Relaxed structures: SrYIr4C4

In SrYIr4C4, every Ir atom was replaced by Co, Pd or Pt. Each began in the structure of SrYIr4C4, and the atoms and the lattice relaxed within its symmetry.

SrYCo4C4 (F222), held on the lattice of SrYIr4C4, relaxed in PBEsol (GPAW) (doubtful):
{"group": "F222", "cell": {"a": 6.376, "b": 9.314, "c": 9.432}, "sites": [["C", "8g", 0, 0, 0.3285], ["C", "8h", 0.25, 0.25, 0.0779], ["Co", "8f", 0, 0.136, 0.5], ["Co", "8i", 0.25, 0.1163, 0.25], ["Sr", "4a", 0, 0, 0], ["Y", "4d", 0.25, 0.25, 0.75]]}
